Relaxed structures: La4Ag2InGa

In La4Ag2InGa, every In atom was replaced by Mg, Cd or Pb. Each began in the structure of La4Ag2InGa, and the atoms and the lattice relaxed within its symmetry.

La4Ag2InGa (R-3m), relaxed in PBEsol (VASP):
{"group": "R-3m", "cell": {"a": 5.35, "c": 26.226}, "sites": [["Ag", "6c", 0, 0, 0.2595], ["Ga", "3b", 0, 0, 0.5], ["In", "3a", 0, 0, 0], ["La", "6c", 0, 0, 0.1312], ["La", "6c", 0, 0, 0.3813]]}

La4Ag2InGa (R-3m), relaxed in BEEF-vdW (VASP):
{"group": "R-3m", "cell": {"a": 5.489, "c": 26.891}, "sites": [["Ag", "6c", 0, 0, 0.2565], ["Ga", "3b", 0, 0, 0.5], ["In", "3a", 0, 0, 0], ["La", "6c", 0, 0, 0.1302], ["La", "6c", 0, 0, 0.3802]]}

La4Ag2MgGa (R-3m), relaxed in PBEsol (VASP):
{"group": "R-3m", "cell": {"a": 5.334, "c": 26.377}, "sites": [["Ag", "6c", 0, 0, 0.2642], ["Ga", "3b", 0, 0, 0.5], ["La", "6c", 0, 0, 0.1324], ["La", "6c", 0, 0, 0.3834], ["Mg", "3a", 0, 0, 0]]}

La4Ag2MgGa (R-3m), relaxed in BEEF-vdW (VASP):
{"group": "R-3m", "cell": {"a": 5.473, "c": 26.968}, "sites": [["Ag", "6c", 0, 0, 0.2609], ["Ga", "3b", 0, 0, 0.5], ["La", "6c", 0, 0, 0.1306], ["La", "6c", 0, 0, 0.3817], ["Mg", "3a", 0, 0, 0]]}

La4Ag2CdGa (R-3m), relaxed in PBEsol (VASP):
{"group": "R-3m", "cell": {"a": 5.328, "c": 26.19}, "sites": [["Ag", "6c", 0, 0, 0.258], ["Cd", "3a", 0, 0, 0], ["Ga", "3b", 0, 0, 0.5], ["La", "6c", 0, 0, 0.1304], ["La", "6c", 0, 0, 0.3805]]}

La4Ag2CdGa (R-3m), relaxed in BEEF-vdW (VASP):
{"group": "R-3m", "cell": {"a": 5.471, "c": 26.87}, "sites": [["Ag", "6c", 0, 0, 0.2565], ["Cd", "3a", 0, 0, 0], ["Ga", "3b", 0, 0, 0.5], ["La", "6c", 0, 0, 0.13], ["La", "6c", 0, 0, 0.3802]]}

La4Ag2PbGa (R-3m), relaxed in PBEsol (VASP):
{"group": "R-3m", "cell": {"a": 5.374, "c": 26.304}, "sites": [["Ag", "6c", 0, 0, 0.2544], ["Ga", "3b", 0, 0, 0.5], ["La", "6c", 0, 0, 0.1316], ["La", "6c", 0, 0, 0.3804], ["Pb", "3a", 0, 0, 0]]}

La4Ag2PbGa (R-3m), relaxed in BEEF-vdW (VASP):
{"group": "R-3m", "cell": {"a": 5.508, "c": 27.013}, "sites": [["Ag", "6c", 0, 0, 0.2527], ["Ga", "3b", 0, 0, 0.5], ["La", "6c", 0, 0, 0.1303], ["La", "6c", 0, 0, 0.3799], ["Pb", "3a", 0, 0, 0]]}

La4Ag2CdGa (R-3m), held on the lattice of La4Ag2InGa, relaxed in r2SCAN (VASP):
{"group": "R-3m", "cell": {"a": 5.445, "c": 26.679}, "sites": [["Ag", "6c", 0, 0, 0.258], ["Cd", "3a", 0, 0, 0], ["Ga", "3b", 0, 0, 0.5], ["La", "6c", 0, 0, 0.1301], ["La", "6c", 0, 0, 0.3802]]}

La4Ag2CdGa (R-3m), held on the lattice of La4Ag2InGa, relaxed in PBEsol (VASP):
{"group": "R-3m", "cell": {"a": 5.35, "c": 26.226}, "sites": [["Ag", "6c", 0, 0, 0.2579], ["Cd", "3a", 0, 0, 0], ["Ga", "3b", 0, 0, 0.5], ["La", "6c", 0, 0, 0.1303], ["La", "6c", 0, 0, 0.3804]]}

La4Ag2CdGa (R-3m), held on the lattice of La4Ag2InGa, relaxed in BEEF-vdW (VASP):
{"group": "R-3m", "cell": {"a": 5.49, "c": 26.891}, "sites": [["Ag", "6c", 0, 0, 0.2565], ["Cd", "3a", 0, 0, 0], ["Ga", "3b", 0, 0, 0.5], ["La", "6c", 0, 0, 0.13], ["La", "6c", 0, 0, 0.3802]]}
